Crystal record: CaLaAsTe (R3m)

This crystal was built from CaLaAsSe (R3m) by replacing Se by Te.

Structure relaxed by r2SCAN in our DFT code. Also run on that structure: the hybrid HSE06 (our DFT code) and RPA@r2SCAN (VASP). Relaxed separately: PBEsol (our DFT code).

Computing times, on virtual CPUs of a shared AMD EPYC server
Method | k-points | One run
r2SCAN (our DFT code) | 8×8×8 | 68 s on 1 CPU
PBEsol (our DFT code) | 8×8×8 | 42 s on 1 CPU
r2SCAN+D3(BJ) (our DFT code) | 8×8×8 | 38 s on 1 CPU
TASK (VASP) | 8×8×8 | not given
HSE06 (our DFT code) | 5×5×5 | 43 s on 2 CPUs
DD-RSH-CAM+SOC (our DFT code) | 5×5×5 | 3.1 min on 6 CPUs
RPA@r2SCAN (VASP) | n/a | not given
One run is the wall time to compute the 4-atom cell from scratch, at fixed geometry with those k-points, plus any analysis of its bands, orbitals and charges, which differs between methods. One run of DD-RSH-CAM+SOC (our DFT code) leaves out the run for its permittivity. The RPA's time for a cell covers about twenty starts of its program, on the primitive cell and several k-meshes, which count as one run.

Spin-orbit coupling is left out of the properties listed below, though the crystal holds Te. The RPA's numerical error is about 5 meV per atom in a crystal with a clear gap and 15 in one without, or at times three times that, so it doesn't resolve smaller differences.

Band gap (eV): r2SCAN gives 1.11, HSE06 gives 1.30, PBEsol gives 0.64
Formation energy (eV/atom): r2SCAN gives −1.835, PBEsol gives −1.548, RPA@r2SCAN gives −1.710
Volume per atom (Å³): r2SCAN gives 31.22, PBEsol gives 29.91
Mean static permittivity: r2SCAN gives 17.7
Bulk modulus (GPa): PBEsol gives 52
Harmonic-mean electron mass (m_e): r2SCAN gives 0.372, PBEsol gives 0.329
Harmonic-mean hole mass (m_e): r2SCAN gives 0.58, PBEsol gives 0.48

In r2SCAN the gap is indirect; the valence edge is mainly As p and Te p. TASK in the program VASP disagrees on the harmonic-mean hole mass, giving 0.84 m_e.

At 0 K, r2SCAN finds no imaginary vibration at the zone centre.

{"space_group": "R3m (No. 160, hexagonal axes)", "abc_angstrom": [4.447, 4.447, 21.871], "angles": [90, 90, 120], "sites": [["Ca", "3a", 0, 0, 0.0047], ["As", "3a", 0, 0, 0.7482], ["Te", "3a", 0, 0, 0.2492], ["La", "3a", 0, 0, 0.4868]]}

Ca has 3 As at 3.07 and 3 Te at 3.22 Å; La has 3 As at 3.01 and 3 Te at 3.31 Å.